Relaxed structures: MgZn3Se3Te

In MgZn3Se3Te, every Mg atom was replaced by Be, Cd or Sn. Each began in the structure of MgZn3Se3Te, and the atoms and the lattice relaxed within its symmetry.

MgZn3Se3Te (R3m), relaxed in LDA (CP2K):
{"group": "R3m", "cell": {"a": 4.086, "c": 40.216}, "sites": [["Mg", "3a", 0, 0, 0.2539], ["Se", "3a", 0, 0, 0.4336], ["Se", "3a", 0, 0, 0.6884], ["Se", "3a", 0, 0, 0.9432], ["Te", "3a", 0, 0, 0.1848], ["Zn", "3a", 0, 0, 0.0036], ["Zn", "3a", 0, 0, 0.4936], ["Zn", "3a", 0, 0, 0.7488]]}

BeZn3Se3Te (R3m), relaxed in r2SCAN (our DFT code):
{"group": "R3m", "cell": {"a": 4.006, "c": 39.406}, "sites": [["Be", "3a", 0, 0, 0.2537], ["Se", "3a", 0, 0, 0.4362], ["Se", "3a", 0, 0, 0.6865], ["Se", "3a", 0, 0, 0.9364], ["Te", "3a", 0, 0, 0.1919], ["Zn", "3a", 0, 0, 0.4978], ["Zn", "3a", 0, 0, 0.7487], ["Zn", "3a", 0, 0, 0.9988]]}

BeZn3Se3Te (R3m), relaxed in PBEsol (our DFT code):
{"group": "R3m", "cell": {"a": 3.978, "c": 39.168}, "sites": [["Be", "3a", 0, 0, 0.7461], ["Se", "3a", 0, 0, 0.0638], ["Se", "3a", 0, 0, 0.3136], ["Se", "3a", 0, 0, 0.5638], ["Te", "3a", 0, 0, 0.8079], ["Zn", "3a", 0, 0, 0.0013], ["Zn", "3a", 0, 0, 0.2514], ["Zn", "3a", 0, 0, 0.5022]]}

BeZn3Se3Te (R3m), relaxed in HSE06 (our DFT code):
{"group": "R3m", "cell": {"a": 4.017, "c": 39.595}, "sites": [["Be", "3a", 0, 0, 0.7464], ["Se", "3a", 0, 0, 0.0639], ["Se", "3a", 0, 0, 0.3136], ["Se", "3a", 0, 0, 0.5636], ["Te", "3a", 0, 0, 0.8077], ["Zn", "3a", 0, 0, 0.0015], ["Zn", "3a", 0, 0, 0.2514], ["Zn", "3a", 0, 0, 0.5019]]}

CdZn3Se3Te (R3m), relaxed in HSE06 (our DFT code):
{"group": "R3m", "cell": {"a": 4.186, "c": 41.121}, "sites": [["Cd", "3a", 0, 0, 0.7472], ["Se", "3a", 0, 0, 0.0559], ["Se", "3a", 0, 0, 0.3112], ["Se", "3a", 0, 0, 0.5663], ["Te", "3a", 0, 0, 0.8157], ["Zn", "3a", 0, 0, 0.2512], ["Zn", "3a", 0, 0, 0.5065], ["Zn", "3a", 0, 0, 0.996]]}

SnZn3Se3Te (R3m), unstable to distortion according to a learned potential, relaxed in r2SCAN (our DFT code):
{"group": "R3m", "cell": {"a": 4.095, "c": 45.338}, "sites": [["Se", "3a", 0, 0, 0.0454], ["Se", "3a", 0, 0, 0.3077], ["Se", "3a", 0, 0, 0.5698], ["Sn", "3a", 0, 0, 0.7457], ["Te", "3a", 0, 0, 0.8251], ["Zn", "3a", 0, 0, 0.252], ["Zn", "3a", 0, 0, 0.5147], ["Zn", "3a", 0, 0, 0.9896]]}

SnZn3Se3Te (R3m), unstable to distortion according to a learned potential, relaxed in HSE06 (our DFT code):
{"group": "R3m", "cell": {"a": 4.153, "c": 44.754}, "sites": [["Se", "3a", 0, 0, 0.0471], ["Se", "3a", 0, 0, 0.3083], ["Se", "3a", 0, 0, 0.5694], ["Sn", "3a", 0, 0, 0.7468], ["Te", "3a", 0, 0, 0.8241], ["Zn", "3a", 0, 0, 0.2514], ["Zn", "3a", 0, 0, 0.513], ["Zn", "3a", 0, 0, 0.9899]]}

SnZn3Se3Te (R3m), unstable to distortion according to a learned potential, relaxed in LDA (CP2K):
{"group": "R3m", "cell": {"a": 4.016, "c": 44.87}, "sites": [["Se", "3a", 0, 0, 0.4305], ["Se", "3a", 0, 0, 0.6926], ["Se", "3a", 0, 0, 0.9548], ["Sn", "3a", 0, 0, 0.2541], ["Te", "3a", 0, 0, 0.1757], ["Zn", "3a", 0, 0, 0.01], ["Zn", "3a", 0, 0, 0.4848], ["Zn", "3a", 0, 0, 0.7476]]}

CdZn3Se3Te (R3m), held on the lattice of MgZn3Se3Te, relaxed in HSE06 (our DFT code):
{"group": "R3m", "cell": {"a": 4.157, "c": 40.829}, "sites": [["Cd", "3a", 0, 0, 0.7473], ["Se", "3a", 0, 0, 0.0558], ["Se", "3a", 0, 0, 0.3113], ["Se", "3a", 0, 0, 0.5664], ["Te", "3a", 0, 0, 0.8157], ["Zn", "3a", 0, 0, 0.2511], ["Zn", "3a", 0, 0, 0.5065], ["Zn", "3a", 0, 0, 0.9959]]}
